Crystal record: CaCu2InS4 (I-42m)

This crystal was built from CaAg2InS4 (I-42m) by replacing Ag by Cu.

r2SCAN: meta-GGA DFT (our DFT code), gave the structure
HSE06: hybrid DFT (our DFT code), relaxed for itself
PBEsol: plane-wave DFT (our DFT code), relaxed for itself

Computing times, on virtual CPUs of a shared AMD EPYC server
Method | k-points | One run
r2SCAN (our DFT code) | 8×8×8 | 62 s on 1 CPU
r2SCAN (VASP) | 8×8×8 | not given
PBEsol (our DFT code) | 8×8×8 | 52 s on 1 CPU
r2SCAN+D3(BJ) (our DFT code) | 8×8×8 | 41 s on 1 CPU
HSEsol (our DFT code) | 7×7×7 | 46 s on 8 CPUs
HSE06 (our DFT code) | 7×7×7 | 50 s on 8 CPUs
One run is the wall time to compute the 8-atom cell from scratch, at fixed geometry with those k-points, plus any analysis of its bands, orbitals and charges, which differs between methods.

The formation energy's elemental references include the S8 molecule. The resistivity is only the part that phonons cause in a perfect, ordered crystal, by the Boltzmann equation with harmonic phonons and no thermal expansion. In tests, half of 74 compounds measured 1.1 to 2 times r2SCAN's value, or 1.2 to 2.1 times PBEsol's, in part from their defects. A quarter measured more, carbides often several times as much, and a few about a third less than was computed. The mean over directions is the inverse of the mean conductivity, and is near a polycrystal's value. HSE06 tends to make a metal's bands too wide and its moments too large, so a GGA is often nearer to measurement.

data_CaCu2InS4
_symmetry_space_group_name_H-M 'I-42m'
_symmetry_Int_Tables_number 121
_cell_length_a 6.49
_cell_length_b 6.49
_cell_length_c 7.563
_cell_angle_alpha 90
_cell_angle_beta 90
_cell_angle_gamma 90
loop_
_atom_site_label
_atom_site_fract_x
_atom_site_fract_y
_atom_site_fract_z
S1 0.2164 0.2164 0.3059
Ca1 0 0 0
Cu1 0 0.5 0.25
In1 0 0 0.5

Property | Method and value
Formation energy (eV/atom) | r2SCAN gives −0.914, HSE06 gives −0.833, PBEsol gives −0.769
Volume per atom (Å³) | r2SCAN gives 19.91, HSE06 gives 20.04, PBEsol gives 19.20
Resistivity from phonons at 300 K (mean over directions), in μΩ cm | PBEsol gives 97.2
Bulk modulus (GPa) | HSE06 gives 63, PBEsol gives 67

It has no band gap in r2SCAN, and the states at the Fermi level are mainly S p and Cu d. It has none in HSEsol or HSE06 either.

At 0 K, PBEsol finds no imaginary vibration in a supercell of 64 atoms.